Relaxed structures: NaPb3

In NaPb3, every Pb atom was replaced by Cd, In, Sn or Hg. Each began in the structure of NaPb3, and the atoms and the lattice relaxed within its symmetry.

NaPb3 (Pm-3m), relaxed in LDA (GPAW):
{"group": "Pm-3m", "cell": {"a": 4.779}, "sites": [["Na", "1a", 0, 0, 0], ["Pb", "3c", 0, 0.5, 0.5]]}

NaPb3 (Pm-3m), relaxed in AM05 (SIESTA):
{"group": "Pm-3m", "cell": {"a": 4.893}, "sites": [["Na", "1a", 0, 0, 0], ["Pb", "3c", 0, 0.5, 0.5]]}

NaCd3 (Pm-3m), relaxed in AM05 (SIESTA):
{"group": "Pm-3m", "cell": {"a": 4.443}, "sites": [["Cd", "3c", 0, 0.5, 0.5], ["Na", "1a", 0, 0, 0]]}

NaIn3 (Pm-3m), relaxed in AM05 (SIESTA):
{"group": "Pm-3m", "cell": {"a": 4.648}, "sites": [["In", "3c", 0, 0.5, 0.5], ["Na", "1a", 0, 0, 0]]}

NaSn3 (Pm-3m), unstable to distortion according to a learned potential, relaxed in LDA (GPAW):
{"group": "Pm-3m", "cell": {"a": 4.617}, "sites": [["Na", "1a", 0, 0, 0], ["Sn", "3c", 0, 0.5, 0.5]]}

NaSn3 (Pm-3m), unstable to distortion according to a learned potential, relaxed in AM05 (SIESTA):
{"group": "Pm-3m", "cell": {"a": 4.705}, "sites": [["Na", "1a", 0, 0, 0], ["Sn", "3c", 0, 0.5, 0.5]]}

NaHg3 (Pm-3m), relaxed in PBEsol (VASP):
{"group": "Pm-3m", "cell": {"a": 4.531}, "sites": [["Hg", "3c", 0, 0.5, 0.5], ["Na", "1a", 0, 0, 0]]}

NaHg3 (Pm-3m), relaxed in AM05 (SIESTA) (doubtful: the pseudopotential, basis or grid may have caused an error):
{"group": "Pm-3m", "cell": {"a": 4.317}, "sites": [["Hg", "3c", 0, 0.5, 0.5], ["Na", "1a", 0, 0, 0]]}

NaHg3 (Pm-3m), held on the lattice of NaPb3, relaxed in PBEsol (VASP):
{"group": "Pm-3m", "cell": {"a": 4.85}, "sites": [["Hg", "3c", 0, 0.5, 0.5], ["Na", "1a", 0, 0, 0]]}

NaHg3 (Pm-3m), held on the lattice of NaPb3, relaxed in AM05 (SIESTA):
{"group": "Pm-3m", "cell": {"a": 4.892}, "sites": [["Hg", "3c", 0, 0.5, 0.5], ["Na", "1a", 0, 0, 0]]}
